Relaxed structures: Ag2CO3

Films of Ag2CO3 with (001) faces were cut to different thicknesses. Each has the bulk's composition, and bare surfaces. The in-plane lattice was held at the bulk's, and all atoms relaxed.

The (001) surface of Ag2CO3 (P21/m), 4.9 Å film, relaxed in PBEsol:
12
Lattice="3.1403 0 0 0 9.5841 0 0 0 16.9916" pbc="T T F"
O 1.846 6.095 6.734
O 1.846 8.281 6.734
C 2.122 7.188 7.319
Ag 2.021 0.605 7.492
Ag 2.021 4.187 7.492
O 2.623 2.396 8.442
O 2.673 7.188 8.55
Ag 0.134 5.397 9.5
Ag 0.134 8.979 9.5
C 0.034 2.396 9.673
O 0.31 1.303 10.258
O 0.31 3.489 10.258

The (001) surface of Ag2CO3 (P21/m), 9.8 Å film, relaxed in PBEsol:
24
Lattice="3.1403 0 0 0 9.5841 0 0 0 21.9151" pbc="T T F"
O 1.503 6.088 6.601
O 1.503 8.288 6.601
C 1.335 7.188 7.224
Ag 1.815 0.503 7.546
Ag 1.815 4.289 7.546
O 2.248 2.396 8.436
O 0.999 7.188 8.513
Ag 0.223 5.469 9.556
Ag 0.223 8.907 9.556
C 2.602 2.396 9.706
O 2.761 1.286 10.326
O 2.761 3.506 10.326
O 2.042 6.078 11.589
O 2.042 8.298 11.589
C 2.202 7.188 12.209
Ag 1.44 0.677 12.359
Ag 1.44 4.115 12.359
O 0.664 2.396 13.402
O 2.555 7.188 13.479
Ag 2.988 5.295 14.37
Ag 2.988 9.081 14.37
C 0.328 2.396 14.692
O 0.16 1.296 15.314
O 0.16 3.496 15.314

The (001) surface of Ag2CO3 (P21/m), 14.8 Å film, relaxed in PBEsol:
36
Lattice="3.1403 0 0 0 9.5841 0 0 0 26.8386" pbc="T T F"
O 1.705 6.085 6.555
O 1.705 8.291 6.555
C 1.505 7.188 7.165
Ag 1.996 0.515 7.52
Ag 1.996 4.277 7.52
O 1.104 7.188 8.433
O 2.456 2.396 8.472
Ag 0.377 5.465 9.493
Ag 0.377 8.911 9.493
C 2.866 2.396 9.726
O 3.055 1.286 10.342
O 3.055 3.506 10.342
O 1.861 6.08 11.451
O 1.861 8.296 11.451
C 2.081 7.188 12.064
Ag 1.489 0.618 12.382
Ag 1.489 4.174 12.382
O 2.557 7.188 13.276
O 1.754 2.396 13.562
Ag 2.822 5.41 14.457
Ag 2.822 8.966 14.457
C 2.23 2.396 14.775
O 2.45 1.288 15.387
O 2.45 3.504 15.387
O 1.256 6.078 16.496
O 1.256 8.298 16.496
C 1.445 7.188 17.113
Ag 0.794 0.673 17.346
Ag 0.794 4.119 17.346
O 0.067 2.396 18.406
O 1.855 7.188 18.367
Ag 2.315 5.307 19.319
Ag 2.315 9.069 19.319
C 2.806 2.396 19.674
O 2.606 1.293 20.284
O 2.606 3.499 20.284
